Relaxed structures from a DFT study of Mo on Nb's site in LiNbO3 (R3c)

They can include metastable forms and reference structures, such as a clean host or a free molecule. Learned potentials proposed many of the starting structures, and made any amorphous part.

A periodic cell (Li38MoNb37O114, charge -2, atomic moments summing to 2.8 μB), relaxed in r2SCAN:
190
Lattice="7.7065 10.3818 4.6279 12.8441 -1.4831 -4.6279 -5.1376 11.8649 -4.6279" pbc="T T T"
O 8.377 8.908 -7.646
O 6.097 10.536 -7.648
O 8.647 11.698 -7.648
Li 5.163 8.902 -6.93
Li 10.258 8.918 -6.918
Li 7.701 13.321 -6.921
Mo 7.708 10.382 -6.373
Nb 10.271 5.933 -6.248
Nb 2.575 10.387 -6.248
Nb 10.28 14.824 -6.248
O 12.164 3.017 -5.373
O 9.278 4.56 -5.374
O 11.951 5.747 -5.376
O 6.805 5.758 -5.379
O 9.593 7.444 -5.352
O 4.434 7.461 -5.373
O 1.573 9.025 -5.376
O 11.876 9.006 -5.374
O -0.898 10.205 -5.373
O 4.222 10.219 -5.352
O 1.882 11.932 -5.374
O 12.165 11.91 -5.379
O 4.155 13.476 -5.379
O 9.309 13.481 -5.353
O 6.815 14.678 -5.373
O 11.964 14.652 -5.373
O 9.601 16.374 -5.377
O 11.858 17.923 -5.373
O 6.674 9.018 -5.3
O 9.411 10.166 -5.304
O 7.042 11.963 -5.303
Li 5.162 11.853 -4.653
Li 10.257 11.85 -4.652
Li 10.284 2.974 -4.623
Li 2.584 7.44 -4.617
Li 7.709 7.441 -4.647
Li 12.819 7.414 -4.616
Li 0.004 11.854 -4.623
Li 7.723 16.29 -4.616
Li 12.836 16.317 -4.623
Nb 12.882 4.456 -3.954
Nb -0.009 8.863 -3.954
Nb 5.24 8.893 -3.986
Nb 10.231 8.987 -3.984
Nb 7.654 13.262 -3.985
Nb 10.252 17.823 -3.954
Nb 10.264 0.001 -3.929
Nb 7.706 4.459 -3.942
Nb 2.58 13.344 -3.941
Nb 12.838 13.34 -3.942
Nb -2.559 13.357 -3.929
Nb 15.419 17.784 -3.928
O 8.572 -0.169 -3.06
O 5.833 1.543 -3.053
O 10.963 1.547 -3.058
O 3.565 3.081 -3.053
O 8.696 3.093 -3.064
O 13.847 3.078 -3.061
O 6.029 4.274 -3.063
O 11.186 4.271 -3.073
O 8.397 5.987 -3.058
O 13.542 5.987 -3.061
O 0.986 7.526 -3.06
O 11.299 7.552 -3.067
O -1.686 8.716 -3.06
O 3.462 8.687 -3.068
O 0.678 10.425 -3.072
O 16.103 10.443 -3.053
O -1.569 11.979 -3.058
O 3.556 11.983 -3.056
O 13.837 11.98 -3.062
O 0.902 13.169 -3.064
O 11.169 13.175 -3.058
O 16.3 13.176 -3.053
O -1.862 14.907 -3.06
O 3.258 14.889 -3.063
O 8.363 14.905 -3.067
O 13.526 14.881 -3.065
O 0.992 16.425 -3.052
O 11.26 16.448 -3.072
O 16.414 16.405 -3.06
O 3.458 17.619 -3.052
O 8.595 17.631 -3.06
O 13.73 17.617 -3.058
O 10.964 19.35 -3.062
O 3.264 5.967 -3.045
O 6.129 7.504 -3.022
O 8.602 8.708 -3.032
O 13.754 8.738 -3.044
O 5.811 10.443 -3.029
O 10.991 10.453 -3.023
O 8.71 11.991 -3.031
O 6.005 13.187 -3.023
O 6.108 16.438 -3.044
Li 10.292 5.958 -2.355
Li 2.588 10.356 -2.355
Li 10.247 14.83 -2.354
Li 7.713 1.49 -2.316
Li 0.02 5.934 -2.307
Li 5.142 5.927 -2.304
Li 15.405 5.946 -2.307
Li 7.708 10.38 -2.336
Li 12.85 10.386 -2.304
Li 0.007 14.823 -2.317
Li 5.134 14.83 -2.303
Li 15.407 14.829 -2.317
Li 7.701 19.264 -2.307
Nb 12.782 7.424 -1.654
Nb 2.612 7.467 -1.655
Nb 7.732 16.253 -1.654
Nb 0.002 2.963 -1.617
Nb 5.146 2.966 -1.618
Nb 10.291 2.982 -1.633
Nb 7.705 7.416 -1.621
Nb 17.986 7.416 -1.617
Nb 0.01 11.844 -1.633
Nb 5.143 11.866 -1.621
Nb 10.278 11.86 -1.621
Nb 15.411 11.869 -1.619
Nb 2.569 16.308 -1.618
Nb 12.826 16.317 -1.634
Nb 5.137 20.764 -1.617
O 9.588 4.514 -0.75
O 1.58 6.073 -0.763
O 14.504 7.229 -0.762
O 11.85 14.942 -0.751
O 7.041 17.843 -0.761
O 1.881 0.052 -0.731
O 4.165 1.598 -0.745
O 1.684 2.783 -0.739
O 6.824 2.799 -0.745
O 4.459 4.511 -0.742
O 6.726 6.043 -0.728
O 11.851 6.041 -0.737
O 4.257 7.239 -0.729
O 9.385 7.238 -0.74
O 1.879 8.964 -0.737
O 7.021 8.957 -0.737
O 12.156 8.963 -0.729
O 17.301 8.963 -0.74
O 4.149 10.502 -0.739
O 9.287 10.497 -0.736
O 14.418 10.502 -0.742
O 19.566 10.499 -0.732
O 1.687 11.689 -0.749
O 6.819 11.691 -0.736
O 11.957 11.699 -0.729
O 17.086 11.704 -0.744
O 4.442 13.401 -0.729
O 9.592 13.404 -0.741
O 14.718 13.408 -0.746
O 1.583 14.938 -0.745
O 6.713 14.942 -0.729
O 4.249 16.131 -0.742
O 9.395 16.14 -0.737
O 1.874 17.841 -0.745
O 4.14 19.398 -0.739
O 1.677 20.591 -0.731
Li 7.712 4.449 0.002
Li 2.573 4.47 -0.014
Li 5.139 8.904 -0.002
Li 10.272 8.894 -0.002
Li 15.396 8.89 -0.013
Li 2.57 13.345 0.001
Li 7.714 13.346 -0.002
Li 12.844 13.35 0.001
Li 5.156 17.784 -0.013
Nb 5.145 5.933 0.701
Nb 10.274 5.93 0.692
Nb 2.571 10.384 0.692
Nb 7.708 10.381 0.694
Nb 12.841 10.384 0.7
Nb 5.138 14.825 0.701
Nb 10.28 14.829 0.692
O 3.469 5.771 1.573
O 5.835 7.477 1.577
O 10.955 7.477 1.57
O 3.57 9.022 1.57
O 8.693 9.016 1.576
O 13.821 9.015 1.573
O 6.033 10.211 1.576
O 11.16 10.211 1.578
O 8.399 11.917 1.576
O 6.13 13.456 1.578
O 8.6 14.645 1.57
O 5.836 16.357 1.573
Li 7.709 7.411 2.321
Li 5.136 11.866 2.321
Li 10.281 11.868 2.321
Li 7.708 10.382 4.62

A periodic cell (Li38MoNb37O114, atomic moments summing to 0.9 μB), relaxed in r2SCAN:
190
Lattice="7.7065 10.3818 4.6279 12.8441 -1.4831 -4.6279 -5.1376 11.8649 -4.6279" pbc="T T T"
Li 7.71 10.385 -9.243
O 8.36 8.93 -7.612
O 6.179 10.529 -7.64
O 8.599 11.685 -7.648
Li 10.279 8.873 -6.962
Li 5.17 8.906 -6.93
Li 7.71 13.344 -6.921
Mo 7.745 10.401 -6.266
Nb 10.276 5.929 -6.242
Nb 2.567 10.382 -6.235
Nb 10.28 14.831 -6.233
O 12.163 3.027 -5.361
O 9.284 4.572 -5.359
O 6.818 5.757 -5.36
O 11.95 5.76 -5.357
O 4.465 7.475 -5.362
O 9.597 7.492 -5.378
O 1.574 9.017 -5.364
O 11.822 9.03 -5.367
O 6.691 9.091 -5.37
O -0.894 10.203 -5.36
O 9.295 10.238 -5.394
O 1.879 11.924 -5.362
O 12.153 11.923 -5.361
O 4.142 13.467 -5.36
O 9.288 13.472 -5.36
O 6.809 14.65 -5.361
O 11.956 14.653 -5.358
O 9.597 16.376 -5.36
O 11.857 17.916 -5.357
O 4.228 10.216 -5.345
O 7.025 11.899 -5.332
Li 10.278 2.97 -4.617
Li 2.578 7.417 -4.619
Li 7.707 7.443 -4.647
Li 12.849 7.421 -4.624
Li -0.005 11.864 -4.618
Li 5.146 11.857 -4.617
Li 10.28 11.898 -4.599
Li 7.712 16.302 -4.613
Li 12.846 16.311 -4.615
Nb 10.288 0 -3.911
Nb 7.706 4.453 -3.922
Nb 12.852 4.451 -3.923
Nb 0.003 8.89 -3.93
Nb 5.165 8.912 -3.936
Nb 10.295 8.859 -3.909
Nb 2.569 13.344 -3.922
Nb 7.682 13.315 -3.947
Nb 12.85 13.347 -3.92
Nb -2.574 13.357 -3.921
Nb 10.285 17.792 -3.912
Nb 15.411 17.794 -3.913
O 6.144 7.538 -3.059
O -1.679 8.712 -3.057
O 3.469 8.718 -3.054
O 8.597 8.725 -3.068
O 10.952 10.432 -3.07
O 8.709 11.98 -3.057
O 13.725 17.613 -3.053
O 8.609 -0.182 -3.043
O 5.82 1.539 -3.047
O 10.965 1.542 -3.041
O 3.562 3.083 -3.046
O 8.701 3.087 -3.048
O 13.839 3.088 -3.045
O 6.031 4.271 -3.046
O 11.173 4.268 -3.046
O 3.259 5.985 -3.046
O 8.399 5.991 -3.048
O 13.53 5.993 -3.041
O 0.995 7.534 -3.047
O 11.263 7.515 -3.034
O 13.729 8.713 -3.047
O 0.674 10.434 -3.045
O 5.815 10.441 -3.02
O 16.097 10.436 -3.037
O -1.592 11.986 -3.041
O 3.552 11.987 -3.036
O 13.84 11.982 -3.043
O 0.885 13.167 -3.048
O 6.017 13.169 -3.036
O 11.171 13.165 -3.049
O 16.306 13.167 -3.039
O -1.88 14.897 -3.046
O 3.25 14.887 -3.047
O 8.371 14.87 -3.049
O 13.534 14.884 -3.043
O 0.993 16.435 -3.048
O 6.125 16.434 -3.044
O 11.268 16.423 -3.043
O 16.406 16.425 -3.047
O 3.462 17.619 -3.043
O 8.605 17.615 -3.047
O 10.971 19.335 -3.038
Li 7.706 1.482 -2.306
Li 0.006 5.933 -2.303
Li 5.144 5.938 -2.308
Li 10.276 5.917 -2.292
Li 15.419 5.931 -2.3
Li 2.569 10.375 -2.308
Li 7.71 10.383 -2.32
Li 12.842 10.378 -2.31
Li 0.001 14.834 -2.305
Li 5.134 14.829 -2.3
Li 10.264 14.821 -2.312
Li 15.415 14.828 -2.301
Li 7.707 19.274 -2.306
Nb -0.001 2.969 -1.609
Nb 5.136 2.966 -1.607
Nb 10.271 2.967 -1.608
Nb 2.581 7.428 -1.619
Nb 7.709 7.418 -1.613
Nb 12.865 7.409 -1.592
Nb 17.988 7.412 -1.603
Nb -0.002 11.872 -1.615
Nb 5.139 11.87 -1.602
Nb 10.271 11.862 -1.613
Nb 15.418 11.863 -1.601
Nb 2.568 16.313 -1.605
Nb 7.711 16.294 -1.617
Nb 12.845 16.312 -1.607
Nb 5.137 20.766 -1.605
O 1.879 0.057 -0.727
O 4.141 1.605 -0.727
O 1.673 2.789 -0.726
O 6.812 2.789 -0.732
O 4.456 4.51 -0.734
O 9.59 4.509 -0.732
O 1.579 6.065 -0.735
O 6.72 6.056 -0.736
O 11.86 6.05 -0.726
O 4.251 7.241 -0.731
O 9.387 7.237 -0.736
O 14.535 7.244 -0.722
O 1.888 8.96 -0.731
O 7.027 8.957 -0.735
O 12.16 8.951 -0.736
O 17.314 8.953 -0.716
O 4.139 10.509 -0.722
O 9.284 10.498 -0.734
O 14.423 10.499 -0.73
O 19.563 10.501 -0.726
O 1.663 11.684 -0.725
O 6.813 11.691 -0.723
O 11.953 11.677 -0.741
O 17.094 11.683 -0.72
O 4.449 13.409 -0.721
O 9.592 13.397 -0.733
O 14.732 13.405 -0.731
O 1.576 14.944 -0.733
O 6.711 14.948 -0.725
O 11.853 14.947 -0.732
O 4.244 16.136 -0.727
O 9.386 16.13 -0.733
O 1.882 17.848 -0.732
O 7.029 17.846 -0.738
O 4.142 19.409 -0.719
O 1.682 20.589 -0.721
Li 7.706 4.45 0.011
Li 2.57 4.457 0.008
Li 5.14 8.904 0.011
Li 10.276 8.897 0.011
Li 15.425 8.903 0.018
Li 2.568 13.345 0.015
Li 7.708 13.348 0.013
Li 12.844 13.343 0.007
Li 5.142 17.796 0.006
Nb 5.14 5.935 0.706
Nb 10.276 5.932 0.71
Nb 2.571 10.38 0.71
Nb 7.708 10.38 0.706
Nb 12.842 10.381 0.705
Nb 5.137 14.828 0.709
Nb 10.278 14.831 0.705
O 3.465 5.758 1.58
O 5.827 7.474 1.586
O 10.958 7.474 1.586
O 3.562 9.021 1.591
O 8.7 9.016 1.584
O 13.836 9.017 1.577
O 6.033 10.2 1.586
O 11.166 10.203 1.582
O 8.392 11.919 1.586
O 6.13 13.466 1.589
O 8.601 14.65 1.583
O 5.824 16.37 1.589
Li 7.709 7.414 2.33
Li 5.14 11.861 2.331
Li 10.275 11.864 2.326

A periodic cell (Li16MoNb15O48, charge +1), relaxed in HSE06:
80
Lattice="-5.1376 -8.8986 0 -10.2753 0 0 -5.1376 -2.9662 -9.2559" pbc="T T T"
Nb -10.273 -5.93 -8.554
Nb -17.988 -10.388 -8.536
Nb -12.831 -10.383 -8.537
Nb -15.412 -5.919 -8.537
O -14.467 -10.611 -7.659
O -17.364 -8.868 -7.654
O -14.41 -7.227 -7.655
O -9.264 -7.231 -7.669
O -11.906 -6.166 -7.674
O -6.767 -6.142 -7.653
O -9.656 -4.408 -7.668
O -11.854 -2.794 -7.65
O -9.355 -10.634 -7.648
O -12.205 -8.87 -7.649
O -14.799 -4.387 -7.642
O -6.675 -2.788 -7.643
Li -15.411 -8.9 -6.95
Li -10.254 -8.88 -6.988
Li -12.826 -4.485 -6.986
Li -7.728 -4.449 -6.99
Nb -12.847 -7.42 -6.233
Nb -7.702 -7.412 -6.233
Nb -10.28 -2.958 -6.233
Mo -5.138 -2.964 -6.235
O -10.901 -10.423 -5.409
O -16.041 -10.342 -5.355
O -13.85 -8.72 -5.353
O -8.735 -8.716 -5.359
O -13.458 -5.876 -5.361
O -11.307 -4.265 -5.35
O -6.076 -4.228 -5.41
O -13.86 -3.144 -5.395
O -11.211 -7.654 -5.339
O -16.355 -7.632 -5.346
O -8.319 -5.875 -5.349
O -8.641 -3.2 -5.35
Li -10.275 -5.927 -4.673
Li -7.694 -10.34 -4.622
Li -15.388 -5.958 -4.626
Li -7.749 -1.489 -4.624
Nb -15.411 -8.897 -3.91
Nb -10.249 -8.844 -3.895
Nb -12.809 -4.493 -3.895
Nb -7.763 -4.454 -3.893
O -11.898 -9.128 -3.064
O -6.704 -5.746 -3.062
O -4.201 -4.671 -3.066
O -12.223 -2.934 -3.059
O -7.077 -2.931 -3.061
O -4.135 -1.304 -3.062
O -6.774 -9.116 -3.041
O -14.777 -7.378 -3.036
O -9.624 -7.364 -3.003
O -11.841 -5.782 -3.006
O -9.364 -4.657 -3.008
O -9.275 -1.311 -3.038
Li -5.135 -2.968 -2.354
Li -12.855 -7.444 -2.32
Li -7.676 -7.417 -2.32
Li -10.289 -2.942 -2.32
Nb -5.138 -5.924 -1.606
Nb -7.703 -1.486 -1.607
Nb -2.576 -1.483 -1.607
Nb -10.276 -5.93 -1.54
O -13.467 -8.856 -0.733
O -8.331 -8.862 -0.717
O -11.273 -7.253 -0.696
O -6.152 -7.233 -0.732
O -13.791 -6.152 -0.708
O -8.641 -6.131 -0.687
O -10.924 -4.412 -0.696
O -5.771 -4.407 -0.737
O -8.714 -2.783 -0.716
O -3.577 -2.793 -0.737
O -11.217 -1.706 -0.723
O -6.074 -1.698 -0.728
Li -15.409 -8.894 -0.039
Li -7.695 -4.43 -0.006
Li -2.587 -4.446 -0.007
Li -5.128 -0.014 -0.007

A periodic cell (Li16MoNb15O48, net moment 1 μB), relaxed in HSE06:
80
Lattice="-5.1376 -8.8986 0 -10.2753 0 0 -5.1376 -2.9662 -9.2559" pbc="T T T"
Nb -17.983 -10.371 -8.548
Nb -12.828 -10.376 -8.533
Nb -15.417 -5.935 -8.545
Nb -10.266 -5.929 -8.54
O -14.469 -10.607 -7.662
O -9.345 -10.582 -7.655
O -17.35 -8.852 -7.66
O -14.412 -7.248 -7.663
O -9.284 -7.242 -7.659
O -11.913 -6.154 -7.674
O -6.786 -6.154 -7.679
O -9.646 -4.412 -7.652
O -11.856 -2.785 -7.659
O -12.208 -8.861 -7.649
O -14.811 -4.438 -7.617
O -6.668 -2.775 -7.645
Li -15.416 -8.9 -6.959
Li -12.834 -4.478 -6.986
Li -10.272 -8.897 -6.942
Li -7.677 -4.448 -6.949
Mo -5.099 -2.941 -6.262
Nb -12.851 -7.409 -6.229
Nb -7.702 -7.411 -6.23
Nb -10.287 -2.954 -6.227
O -16.057 -10.33 -5.356
O -13.481 -5.868 -5.366
O -8.331 -5.883 -5.356
O -11.316 -4.264 -5.354
O -13.853 -3.142 -5.378
O -10.923 -10.33 -5.322
O -13.85 -8.717 -5.348
O -8.71 -8.71 -5.347
O -16.348 -7.617 -5.343
O -11.225 -7.613 -5.339
O -6.188 -4.208 -5.34
O -8.679 -3.167 -5.324
Li -10.246 -5.936 -4.651
Li -5.143 -5.897 -4.663
Li -7.696 -10.334 -4.61
Li -7.7 -1.493 -4.638
Nb -15.405 -8.89 -3.91
Nb -10.3 -8.926 -3.938
Nb -12.82 -4.484 -3.899
Nb -7.682 -4.44 -3.928
O -4.207 -4.663 -3.059
O -12.22 -2.934 -3.054
O -11.926 -9.114 -3.022
O -6.773 -9.114 -3.038
O -14.773 -7.377 -3.029
O -9.662 -7.391 -3.031
O -11.863 -5.777 -3.015
O -6.698 -5.759 -3.04
O -9.346 -4.683 -3.045
O -7.094 -2.926 -3.002
O -9.286 -1.306 -3.027
O -4.131 -1.308 -3.039
Li -7.71 -7.426 -2.352
Li -12.847 -7.435 -2.307
Li -10.267 -2.979 -2.34
Li -5.138 -2.967 -2.349
Nb -10.245 -5.941 -1.603
Nb -5.142 -5.925 -1.604
Nb -7.704 -1.477 -1.596
Nb -2.574 -1.481 -1.602
O -8.33 -8.864 -0.711
O -13.483 -8.849 -0.715
O -11.275 -7.235 -0.711
O -6.139 -7.238 -0.721
O -13.785 -6.137 -0.717
O -8.627 -6.148 -0.705
O -10.9 -4.423 -0.731
O -5.773 -4.406 -0.73
O -8.717 -2.777 -0.703
O -3.576 -2.793 -0.727
O -11.216 -1.701 -0.72
O -6.077 -1.687 -0.709
Li -15.407 -8.892 -0.023
Li -10.27 -8.891 -0.013
Li -12.832 -4.449 -0.016
Li -7.703 -4.43 -0.013

A periodic cell (Li16MoNb15O48, charge -1, net moment 2 μB), relaxed in HSE06:
80
Lattice="-5.1376 -8.8986 0 -10.2753 0 0 -5.1376 -2.9662 -9.2559" pbc="T T T"
Nb -17.955 -10.364 -8.568
Nb -12.846 -10.376 -8.549
Nb -15.415 -5.937 -8.549
Nb -10.271 -5.929 -8.532
O -14.479 -10.599 -7.667
O -9.292 -10.552 -7.659
O -12.211 -8.863 -7.661
O -17.322 -8.839 -7.671
O -14.417 -7.248 -7.665
O -9.287 -7.249 -7.657
O -11.914 -6.143 -7.662
O -6.786 -6.145 -7.672
O -9.627 -4.419 -7.651
O -11.825 -2.788 -7.68
O -6.701 -2.785 -7.656
O -14.811 -4.423 -7.64
Li -15.41 -8.909 -6.964
Li -10.267 -8.911 -6.946
Li -7.678 -4.452 -6.942
Li -12.856 -4.426 -6.939
Mo -5.123 -2.924 -6.323
Nb -12.851 -7.414 -6.225
Nb -7.7 -7.422 -6.232
Nb -10.277 -2.962 -6.223
O -16.058 -10.337 -5.354
O -8.699 -8.731 -5.355
O -8.351 -5.909 -5.354
O -11.284 -4.28 -5.361
O -10.917 -10.33 -5.322
O -13.849 -8.735 -5.35
O -16.347 -7.621 -5.337
O -11.221 -7.618 -5.346
O -13.496 -5.909 -5.348
O -13.777 -3.216 -5.341
O -8.668 -3.162 -5.328
O -6.191 -4.28 -5.247
Li -12.86 -1.498 -4.67
Li -10.263 -5.922 -4.625
Li -5.137 -5.9 -4.643
Li -7.691 -1.505 -4.645
Nb -7.608 -4.455 -3.966
Nb -15.411 -8.896 -3.911
Nb -10.298 -8.948 -3.944
Nb -12.875 -4.418 -3.935
O -11.862 -5.747 -3.055
O -9.346 -4.699 -3.055
O -11.928 -9.117 -3.022
O -6.777 -9.112 -3.036
O -14.773 -7.386 -3.027
O -9.657 -7.408 -3.05
O -6.71 -5.791 -2.991
O -4.215 -4.672 -3.021
O -12.209 -2.922 -3.029
O -7.099 -2.929 -2.99
O -9.293 -1.312 -3.025
O -4.137 -1.324 -3.032
Li -10.249 -3.006 -2.374
Li -12.818 -7.401 -2.335
Li -7.73 -7.428 -2.346
Li -5.145 -2.976 -2.34
Nb -10.251 -5.902 -1.669
Nb -5.145 -5.931 -1.593
Nb -7.702 -1.481 -1.6
Nb -2.571 -1.485 -1.602
O -11.279 -7.222 -0.755
O -13.48 -8.854 -0.718
O -8.344 -8.861 -0.723
O -6.128 -7.256 -0.707
O -8.64 -6.156 -0.719
O -13.779 -6.131 -0.718
O -10.901 -4.402 -0.735
O -5.777 -4.412 -0.714
O -8.717 -2.78 -0.702
O -3.574 -2.794 -0.719
O -11.221 -1.685 -0.708
O -6.076 -1.692 -0.704
Li -15.402 -8.893 -0.035
Li -10.284 -8.863 -0.027
Li -12.822 -4.454 -0.028
Li -7.71 -4.445 -0.021

A periodic cell (Li16MoNb15O48, charge -2, net moment 3 μB), relaxed in HSE06:
80
Lattice="-5.1376 -8.8986 0 -10.2753 0 0 -5.1376 -2.9662 -9.2559" pbc="T T T"
Nb -17.955 -10.371 -8.572
Nb -12.869 -10.362 -8.563
Nb -15.404 -5.966 -8.565
Nb -10.275 -5.931 -8.525
O -14.511 -10.587 -7.673
O -9.295 -10.559 -7.682
O -12.209 -8.854 -7.668
O -17.328 -8.841 -7.665
O -14.408 -7.28 -7.667
O -9.294 -7.253 -7.651
O -6.783 -6.154 -7.674
O -11.915 -6.134 -7.659
O -14.775 -4.478 -7.663
O -9.623 -4.42 -7.652
O -11.831 -2.796 -7.672
O -6.769 -2.776 -7.675
Li -15.415 -8.91 -6.974
Li -7.675 -4.455 -6.951
Li -10.282 -8.934 -6.927
Li -12.862 -4.417 -6.918
Mo -5.136 -2.963 -6.386
Nb -12.852 -7.414 -6.221
Nb -7.697 -7.42 -6.232
Nb -10.273 -2.96 -6.223
O -8.355 -5.907 -5.357
O -11.249 -4.289 -5.357
O -16.061 -10.338 -5.345
O -10.908 -10.255 -5.277
O -13.844 -8.742 -5.342
O -8.682 -8.723 -5.343
O -16.34 -7.618 -5.336
O -11.221 -7.595 -5.346
O -13.501 -5.919 -5.342
O -6.204 -4.296 -5.253
O -13.702 -3.219 -5.273
O -8.656 -3.148 -5.335
Li -7.67 -1.501 -4.663
Li -2.594 -1.498 -4.658
Li -10.274 -5.935 -4.61
Li -5.131 -5.892 -4.64
Nb -10.324 -8.985 -3.966
Nb -7.606 -4.459 -3.97
Nb -12.888 -4.354 -3.962
Nb -15.412 -8.897 -3.908
O -9.655 -7.382 -3.058
O -11.844 -5.745 -3.056
O -9.337 -4.673 -3.058
O -11.941 -9.103 -2.992
O -6.773 -9.099 -3.028
O -14.766 -7.389 -3.022
O -6.704 -5.793 -2.99
O -4.211 -4.677 -3.009
O -12.18 -2.91 -2.988
O -7.088 -2.92 -2.995
O -9.299 -1.315 -3.018
O -4.129 -1.316 -3.007
Li -12.81 -7.375 -2.355
Li -10.248 -3.014 -2.356
Li -7.76 -7.417 -2.347
Li -5.14 -2.973 -2.349
Nb -10.275 -5.927 -1.722
Nb -5.145 -5.928 -1.596
Nb -7.696 -1.48 -1.605
Nb -2.57 -1.485 -1.593
O -13.488 -8.865 -0.708
O -8.356 -8.859 -0.725
O -6.127 -7.252 -0.71
O -11.288 -7.229 -0.749
O -8.648 -6.158 -0.742
O -13.779 -6.132 -0.714
O -10.898 -4.409 -0.744
O -5.779 -4.41 -0.71
O -8.712 -2.793 -0.715
O -3.571 -2.798 -0.708
O -11.218 -1.672 -0.698
O -6.074 -1.694 -0.7
Li -15.411 -8.9 -0.034
Li -10.287 -8.856 -0.026
Li -12.806 -4.457 -0.037
Li -7.723 -4.469 -0.033

A periodic cell (Li16MoNb15O48, charge +1), relaxed in DD-RSH-CAM:
80
Lattice="-5.1376 -8.8986 0 -10.2753 0 0 -5.1376 -2.9662 -9.2559" pbc="T T T"
Nb -10.274 -5.931 -8.553
Nb -17.989 -10.389 -8.534
Nb -12.831 -10.383 -8.534
Nb -15.412 -5.919 -8.535
O -14.452 -10.629 -7.655
O -9.344 -10.648 -7.651
O -14.402 -7.204 -7.651
O -9.256 -7.21 -7.667
O -11.892 -6.183 -7.671
O -9.679 -4.412 -7.666
O -17.387 -8.872 -7.65
O -12.226 -8.873 -7.646
O -6.754 -6.159 -7.65
O -14.818 -4.389 -7.646
O -11.846 -2.774 -7.648
O -6.667 -2.772 -7.647
Li -15.411 -8.9 -6.955
Li -10.254 -8.876 -6.998
Li -12.823 -4.487 -6.995
Li -7.731 -4.45 -6.999
Nb -12.845 -7.42 -6.232
Nb -7.702 -7.411 -6.232
Nb -10.282 -2.959 -6.232
Mo -5.137 -2.964 -6.238
O -10.884 -10.429 -5.422
O -16.018 -10.347 -5.352
O -13.858 -8.698 -5.35
O -8.743 -8.693 -5.355
O -13.434 -5.882 -5.356
O -6.079 -4.21 -5.423
O -13.873 -3.156 -5.409
O -11.223 -7.67 -5.336
O -16.37 -7.649 -5.343
O -8.298 -5.878 -5.345
O -11.314 -4.246 -5.347
O -8.657 -3.219 -5.346
Li -10.275 -5.928 -4.68
Li -7.692 -10.335 -4.625
Li -15.386 -5.961 -4.629
Li -7.754 -1.49 -4.627
Nb -15.412 -8.897 -3.909
Nb -10.249 -8.843 -3.894
Nb -12.808 -4.494 -3.894
Nb -7.765 -4.454 -3.891
O -11.883 -9.143 -3.061
O -6.698 -5.725 -3.059
O -4.186 -4.689 -3.065
O -12.244 -2.94 -3.057
O -7.099 -2.934 -3.06
O -4.127 -1.283 -3.061
O -6.759 -9.133 -3.038
O -14.8 -7.381 -3.033
O -9.645 -7.368 -2.999
O -11.834 -5.762 -3.001
O -9.35 -4.674 -3.004
O -9.267 -1.29 -3.035
Li -5.135 -2.968 -2.361
Li -12.857 -7.443 -2.324
Li -7.675 -7.418 -2.325
Li -10.288 -2.94 -2.325
Nb -5.138 -5.924 -1.604
Nb -7.704 -1.486 -1.605
Nb -2.575 -1.483 -1.605
Nb -10.276 -5.93 -1.537
O -13.445 -8.859 -0.731
O -8.311 -8.867 -0.714
O -11.281 -7.232 -0.691
O -6.16 -7.213 -0.731
O -13.805 -6.168 -0.706
O -8.655 -6.149 -0.682
O -10.902 -4.415 -0.69
O -5.749 -4.411 -0.734
O -8.72 -2.763 -0.714
O -3.584 -2.773 -0.734
O -11.23 -1.724 -0.722
O -6.088 -1.714 -0.725
Li -15.409 -8.894 -0.049
Li -7.695 -4.431 -0.011
Li -2.587 -4.446 -0.012
Li -5.128 -0.013 -0.012

A periodic cell (Li16MoNb15O48, net moment 1 μB), relaxed in DD-RSH-CAM:
80
Lattice="-5.1376 -8.8986 0 -10.2753 0 0 -5.1376 -2.9662 -9.2559" pbc="T T T"
Nb -17.985 -10.37 -8.545
Nb -12.83 -10.377 -8.534
Nb -15.414 -5.932 -8.542
Nb -10.268 -5.928 -8.538
O -14.453 -10.624 -7.659
O -9.335 -10.592 -7.651
O -17.369 -8.858 -7.66
O -14.407 -7.226 -7.662
O -9.276 -7.222 -7.655
O -11.9 -6.169 -7.671
O -6.77 -6.172 -7.678
O -11.85 -2.764 -7.656
O -12.232 -8.864 -7.648
O -14.829 -4.433 -7.623
O -9.669 -4.415 -7.649
O -6.658 -2.753 -7.643
Li -15.415 -8.897 -6.962
Li -12.835 -4.479 -6.995
Li -10.275 -8.898 -6.941
Li -7.673 -4.448 -6.946
Mo -5.105 -2.943 -6.266
Nb -12.853 -7.404 -6.229
Nb -7.702 -7.412 -6.225
Nb -10.286 -2.953 -6.227
O -16.034 -10.333 -5.355
O -13.463 -5.868 -5.363
O -8.312 -5.889 -5.358
O -11.328 -4.242 -5.354
O -13.882 -3.154 -5.391
O -10.906 -10.335 -5.326
O -13.858 -8.695 -5.346
O -8.717 -8.696 -5.347
O -16.362 -7.635 -5.339
O -11.239 -7.627 -5.339
O -6.194 -4.191 -5.344
O -8.694 -3.183 -5.321
Li -10.24 -5.939 -4.652
Li -5.146 -5.896 -4.667
Li -7.692 -10.328 -4.611
Li -7.694 -1.492 -4.647
Nb -15.405 -8.89 -3.909
Nb -10.299 -8.928 -3.932
Nb -12.817 -4.492 -3.896
Nb -7.68 -4.436 -3.927
O -4.195 -4.679 -3.059
O -12.245 -2.939 -3.055
O -11.91 -9.131 -3.02
O -6.761 -9.133 -3.038
O -14.795 -7.38 -3.026
O -9.681 -7.396 -3.034
O -11.856 -5.759 -3.014
O -6.69 -5.735 -3.037
O -9.33 -4.702 -3.048
O -7.11 -2.928 -3.005
O -9.275 -1.286 -3.028
O -4.125 -1.293 -3.039
Li -7.709 -7.426 -2.358
Li -12.846 -7.438 -2.309
Li -10.265 -2.981 -2.346
Li -5.136 -2.969 -2.349
Nb -10.243 -5.945 -1.604
Nb -5.141 -5.925 -1.603
Nb -7.705 -1.477 -1.59
Nb -2.575 -1.48 -1.601
O -13.465 -8.854 -0.715
O -8.31 -8.869 -0.71
O -11.281 -7.215 -0.711
O -6.146 -7.217 -0.718
O -13.797 -6.153 -0.717
O -8.639 -6.168 -0.704
O -10.875 -4.425 -0.732
O -5.749 -4.41 -0.726
O -8.723 -2.762 -0.706
O -3.584 -2.773 -0.722
O -11.231 -1.72 -0.72
O -6.092 -1.704 -0.705
Li -15.408 -8.891 -0.028
Li -10.273 -8.889 -0.017
Li -12.828 -4.449 -0.019
Li -7.702 -4.431 -0.015
